Relaxed structures: Nb3WMo8

Films of Nb3WMo8 with (001) faces were cut to different thicknesses. Each has the bulk's composition, and bare surfaces. Indices refer to the conventional cell of the ordered crystal (Immm). On the tetragonal axes of the simpler crystal in which Nb and W aren't told apart, (001) is of the type {001}. The in-plane lattice was held at the bulk's, and all atoms relaxed.

Nb3WMo8 (Immm), relaxed in PBEsol:
{"group": "Immm", "cell": {"a": 4.468, "b": 8.961, "c": 9.498}, "sites": [["Mo", "4i", 0, 0, 0.3322], ["Mo", "4j", 0, 0.5, 0.3297], ["Mo", "8l", 0, 0.2517, 0.1691], ["Nb", "2a", 0, 0, 0], ["Nb", "4h", 0, 0.2491, 0.5], ["W", "2d", 0, 0.5, 0]]}

The (001) surface of Nb3WMo8 (Immm), 4.7 Å film, relaxed in r2SCAN:
12
Lattice="4.5015 0 0 0 9.0165 0 0 0 16.2356" pbc="T T F"
Mo 0 0 6.604
Mo 2.251 1.948 6.6
Mo 2.251 7.069 6.6
Mo 0 4.508 6.751
W 2.251 0 8.118
Nb 0 2.214 8.118
Nb 2.251 4.508 8.118
Nb 0 6.802 8.118
Mo 0 4.508 9.485
Mo 0 0 9.632
Mo 2.251 1.948 9.636
Mo 2.251 7.069 9.636

The (001) surface of Nb3WMo8 (Immm), 4.7 Å film, relaxed in PBEsol:
12
Lattice="4.4682 0 0 0 8.9607 0 0 0 16.2356" pbc="T T F"
Mo 0 0 6.639
Mo 2.234 2.051 6.658
Mo 0 4.48 6.729
Mo 2.234 6.91 6.658
W 2.234 0 8.118
Nb 0 2.208 8.118
Nb 2.234 4.48 8.118
Nb 0 6.752 8.118
Mo 0 4.48 9.507
Mo 0 0 9.597
Mo 2.234 2.051 9.577
Mo 2.234 6.91 9.577

The (001) surface of Nb3WMo8 (Immm), 9.5 Å film, relaxed in r2SCAN:
24
Lattice="4.5015 0 0 0 9.0165 0 0 0 20.9845" pbc="T T F"
Mo 0 0 6.503
Mo 2.251 1.715 6.547
Mo 2.251 7.301 6.547
Mo 0 4.508 6.621
Nb 0 2.267 8.037
Nb 2.251 4.508 7.964
Nb 0 6.75 8.037
W 2.251 0 8.268
Mo 2.251 2.258 9.734
Mo 0 4.508 9.695
Mo 2.251 6.758 9.734
Mo 0 0 9.798
Mo 2.251 4.508 11.187
Mo 2.251 0 11.289
Mo 0 2.25 11.251
Mo 0 6.766 11.251
W 0 4.508 12.716
Nb 2.251 2.241 12.947
Nb 2.251 6.775 12.947
Nb 0 0 13.021
Mo 2.251 0 14.364
Mo 0 2.793 14.438
Mo 0 6.224 14.438
Mo 2.251 4.508 14.481

The (001) surface of Nb3WMo8 (Immm), 9.5 Å film, relaxed in PBEsol:
24
Lattice="4.4682 0 0 0 8.9607 0 0 0 20.9845" pbc="T T F"
Mo 0 0 6.553
Mo 2.234 1.755 6.588
Mo 2.234 7.205 6.588
Mo 0 4.48 6.663
Nb 2.234 4.48 7.997
Nb 0 2.255 8.062
Nb 0 6.706 8.062
W 2.234 0 8.267
Mo 2.234 2.243 9.736
Mo 0 4.48 9.697
Mo 2.234 6.718 9.736
Mo 0 0 9.79
Mo 0 2.238 11.249
Mo 2.234 4.48 11.195
Mo 0 6.723 11.249
Mo 2.234 0 11.287
W 0 4.48 12.717
Nb 2.234 2.225 12.922
Nb 2.234 6.735 12.922
Nb 0 0 12.987
Mo 2.234 0 14.322
Mo 0 2.725 14.396
Mo 2.234 4.48 14.431
Mo 0 6.236 14.396

The (001) surface of Nb3WMo8 (Immm), 14.2 Å film, relaxed in r2SCAN:
36
Lattice="4.5015 0 0 0 9.0165 0 0 0 25.7334" pbc="T T F"
Mo 0 0 6.479
Mo 2.251 1.73 6.518
Mo 2.251 7.286 6.518
Mo 0 4.508 6.612
Nb 0 2.266 8.02
Nb 2.251 4.508 7.973
Nb 0 6.751 8.02
W 2.251 0 8.224
Mo 0 0 9.738
Mo 2.251 2.266 9.71
Mo 0 4.508 9.703
Mo 2.251 6.75 9.71
Mo 0 2.284 11.241
Mo 2.251 4.508 11.235
Mo 0 6.732 11.241
Mo 2.251 0 11.258
Nb 0 0 12.867
Nb 2.251 2.266 12.867
W 0 4.508 12.867
Nb 2.251 6.75 12.867
Mo 2.251 0 14.475
Mo 0 2.284 14.492
Mo 2.251 4.508 14.499
Mo 0 6.732 14.492
Mo 0 0 15.996
Mo 2.251 2.266 16.023
Mo 0 4.508 16.03
Mo 2.251 6.75 16.023
W 2.251 0 17.509
Nb 0 2.266 17.713
Nb 0 6.751 17.713
Nb 2.251 4.508 17.761
Mo 0 4.508 19.121
Mo 2.251 1.73 19.215
Mo 2.251 7.286 19.215
Mo 0 0 19.254

The (001) surface of Nb3WMo8 (Immm), 14.2 Å film, relaxed in PBEsol:
36
Lattice="4.4682 0 0 0 8.9607 0 0 0 25.7334" pbc="T T F"
Mo 0 0 6.55
Mo 2.234 1.775 6.582
Mo 2.234 7.186 6.582
Mo 0 4.48 6.671
Nb 2.234 4.48 8.017
Nb 0 2.253 8.063
Nb 0 6.708 8.063
W 2.234 0 8.241
Mo 2.234 2.25 9.73
Mo 0 4.48 9.722
Mo 2.234 6.711 9.73
Mo 0 0 9.754
Mo 2.234 0 11.273
Mo 0 2.267 11.259
Mo 2.234 4.48 11.251
Mo 0 6.693 11.259
Nb 0 0 12.867
Nb 2.234 2.252 12.867
W 0 4.48 12.867
Nb 2.234 6.709 12.867
Mo 2.234 0 14.46
Mo 0 2.267 14.475
Mo 2.234 4.48 14.483
Mo 0 6.693 14.475
Mo 0 0 15.98
Mo 2.234 2.25 16.003
Mo 0 4.48 16.012
Mo 2.234 6.711 16.003
W 2.234 0 17.492
Nb 0 2.253 17.67
Nb 2.234 4.48 17.716
Nb 0 6.708 17.67
Mo 0 4.48 19.062
Mo 0 0 19.184
Mo 2.234 1.775 19.151
Mo 2.234 7.186 19.151
